Hexagonal Sc3CoAl3SiGe from first principles

This crystal was derived from Sc3CoAl3Ge2 (P-62m) by replacing 50% of the Ge by Si in an ordered pattern.

Structure relaxed by r2SCAN in our DFT code. Relaxed separately: the hybrid HSE06 (our DFT code), PBEsol (our DFT code) and the machine-learned potential MACE-MPA-0.

Computing times, on virtual CPUs of a shared AMD EPYC server
Method | k-points | One run
r2SCAN (our DFT code) | 5×5×8 | 31 s on 1 CPU
PBEsol (our DFT code) | 5×5×8 | 24 s on 1 CPU
SCAN (VASP) | 5×5×8 | not given
TM (VASP) | 5×5×8 | not given
HSE06 (our DFT code) | 5×5×8 | 53 s on 4 CPUs
MACE-MPA-0 | n/a | under 1 s on 1 CPU
PBEsol+DMFT (w2dynamics) | 8×6×6 | not given
One run is the wall time to compute the 9-atom cell from scratch, at fixed geometry with those k-points, plus any analysis of its bands, orbitals and charges, which differs between methods. DMFT's k-points and times are for primitive cells, which can have fewer atoms, and one run covers its bands and all the iterations of its loop.

The properties listed below are for a state with no moment on Co. HSE06 tends to make a metal's bands too wide and its moments too large, so a GGA is often nearer to measurement. The density of states is a broadened average over interpolated bands, and can be 20% or more from the value at the Fermi level itself.

The crystal is hexagonal (P-6). Its primitive cell in POSCAR format:
Sc3CoAl3SiGe
1.0
-3.2973 0 5.711
6.5945 0 0
0 3.9642 0
Al Sc Co Si Ge
3 3 1 1 1
Direct
0.7647 0.9965 0.5
0.2318 0.2353 0.5
0.0035 0.7682 0.5
0.4027 0.998 0
0.5952 0.5973 0
0.002 0.4048 0
0 0 0
0.3333 0.6667 0.5
0.6667 0.3333 0.5

Property | Method and value
Formation energy (eV/atom) | r2SCAN gives −0.770, HSE06 gives −0.752, PBEsol gives −0.777, MACE-MPA-0 gives −0.743
Volume per atom (Å³) | r2SCAN gives 16.59, HSE06 gives 16.54, PBEsol gives 16.30, MACE-MPA-0 gives 16.60
Bulk modulus (GPa) | HSE06 gives 113, PBEsol gives 112, MACE-MPA-0 gives 110
Density of states within 0.4 eV of E_F (states/eV per atom) | r2SCAN gives 0.33, HSE06 gives 0.23, PBEsol gives 0.36
Shear modulus (GPa) | HSE06 gives 92, PBEsol gives 87, MACE-MPA-0 gives 71
Debye temperature from elasticity (K) | HSE06 gives 602, PBEsol gives 586, MACE-MPA-0 gives 533

It has no band gap in r2SCAN. It has none in HSE06 either. Dynamical mean-field theory (PBEsol+DMFT in w2dynamics; U = 7.3 eV and J = 0.88 eV on Co d) describes the paramagnet at 600 K. Such results depend on U and J. The paramagnet is a Fermi liquid. It has a mass enhancement of 1.1 and no large unscreened d moment.

At 0 K, r2SCAN finds no imaginary vibration at the zone centre.